ScGaB2N4 (Cmmm)

ScGaB2N4 was built from ScGaAl2N4 (Cmmm; itself made from ScN by substitution) by replacing Al by B.

The geometry is from r2SCAN (our DFT code, 500 eV cutoff) under symmetry constraints. Single-point runs followed with RPA@r2SCAN (VASP). Values from PBEsol (our DFT code) follow a separate relaxation.

Computing times, on virtual CPUs of a shared Intel Xeon server
Method | k-points | One run
r2SCAN (our DFT code) | 8×8×12 | 86 s on 1 CPU
r2SCAN (VASP) | 8×8×12 | not given
PBEsol (our DFT code) | 8×8×12 | 62 s on 1 CPU
revTPSS (VASP) | 8×8×12 | not given
HLE17 (VASP) | 8×8×12 | not given
HSE06 (our DFT code) | 4×4×7 | 82 s on 1 CPU
RPA@r2SCAN (VASP) | n/a | not given
One run is the wall time to compute the 8-atom cell from scratch, at fixed geometry with those k-points, plus any analysis of its bands, orbitals and charges, which differs between methods. The RPA's time for a cell covers about twenty starts of its program, on the primitive cell and several k-meshes, which count as one run.

A machine-learned potential finds that this structure, once disturbed, distorts and gains at least 1118 meV per atom. The RPA's numerical error is about 5 meV per atom in a crystal with a clear gap and 15 in one without, or at times three times that, so it doesn't resolve smaller differences. The density of states is a broadened average over interpolated bands, and can be 20% or more from the value at the Fermi level itself.

data_ScGaB2N4
_symmetry_space_group_name_H-M 'Cmmm'
_symmetry_Int_Tables_number 65
_cell_length_a 5.79
_cell_length_b 8.002
_cell_length_c 2.916
_cell_angle_alpha 90
_cell_angle_beta 90
_cell_angle_gamma 90
loop_
_atom_site_label
_atom_site_fract_x
_atom_site_fract_y
_atom_site_fract_z
N1 0 0.2411 0
N2 0.2398 0 0.5
B1 0.25 0.25 0.5
Sc1 0 0.5 0
Ga1 0 0 0

Property | r2SCAN | PBEsol | RPA@r2SCAN
Formation energy (eV/atom) | 0.290 | 0.224 | 0.343
Volume per atom (Å³) | 8.45 | 8.33 | n/a
Density of states at E_F (states/eV per atom) | 0.16 | 0.16 | n/a
Highest phonon at Γ (cm⁻¹) | n/a | 848 | n/a

It has no band gap in r2SCAN, and the states at the Fermi level are mainly N p. Local-orbital LDA in the program CP2K disagrees on the formation energy, giving −0.024 eV/atom.

At 0 K, PBEsol finds it unstable, with imaginary vibration at the zone centre (down to 739i cm⁻¹). In r2SCAN it is unstable against its elements.